Crystal record: Sn4GeS5Se5 (Cm)

The starting structure is that of SnSSe (P3m1), with 1/5 of the Sn replaced by Ge in one ordered arrangement.

VASP relaxed the cell in HSE06+D3, with PBE PAW potentials (S, Ge_d, Se, Sn_d), a 500 eV cutoff, Gaussian smearing of 0.02 eV, 25% exact exchange screened at 0.2 1/Å, Pulay mixing, and energies, forces and stresses corrected to twice the k-points along each axis by r2SCAN's change. That geometry also served for the hybrid HISS+SOC (our DFT code). A copy was also relaxed with r2SCAN+D3(BJ) (our DFT code).

Computing times, on virtual CPUs of a shared Intel Xeon server
Method | k-points | One run
HSE06+D3 (VASP) | 3×2×3 | not given
r2SCAN+D3(BJ) (our DFT code) | 6×4×6 | 2.4 min on 4 CPUs
r2SCAN+rVV10 (our DFT code) | 6×4×6 | 1.7 min on 4 CPUs
HISS+SOC (our DFT code) | 4×3×4 | 8.3 min on 16 CPUs
One run is the wall time to compute the 15-atom cell from scratch, at fixed geometry with those k-points, plus any analysis of its bands, orbitals and charges, which differs between methods. Semilocal runs correct the energies, forces and stresses of HSE06+D3 (VASP) and HISS+SOC (our DFT code) for a coarse k-mesh, and a single run's time leaves them out.

The formation energy's elemental references include the S8 molecule. HSE06+D3 (VASP): In tests on layered crystals, this functional mostly had a layer's own lattice within 1%, but put the layers 2 to 3% too far apart. HISS is a doubly range-separated hybrid on PBE, with exact exchange only at middle range. The HSE06+D3 k-mesh is coarse, which can put its gap about 0.1 eV off.

The crystal is monoclinic (Cm). Its primitive cell in fractional coordinates:
a, b, c = 3.684, 6.199, 16.053 Å; α, β, γ = 90.4°, 96.59°, 90°
S 0.4711 0.7708 0.9422
S 0.8682 0.7613 0.7363
S 0.2666 0.7579 0.5332
S 0.6649 0.7543 0.3297
S 0.0623 0.774 0.1245
Ge 0.5331 0.9978 0.0662
Se 0.0036 0.2403 0.0071
Se 0.4016 0.2511 0.8033
Se 0.8001 0.2467 0.6002
Se 0.1987 0.2436 0.3974
Se 0.5967 0.2392 0.1934
Sn 0.9356 0.9962 0.8712
Sn 0.3342 0.993 0.6683
Sn 0.7325 0.9882 0.465
Sn 0.131 0.9856 0.262

Property | HSE06+D3 | r2SCAN+D3(BJ) | HISS+SOC
Band gap (eV) | 1.45 | 0.92 | 1.50
Formation energy (eV/atom) | n/a | −0.444 | n/a
Volume per atom (Å³) | 24.28 | 23.96 | n/a
Harmonic-mean electron mass (m_e) | n/a | 0.433 | 0.445

rVV10 in our DFT code disagrees on the band gap, giving 0.30 eV.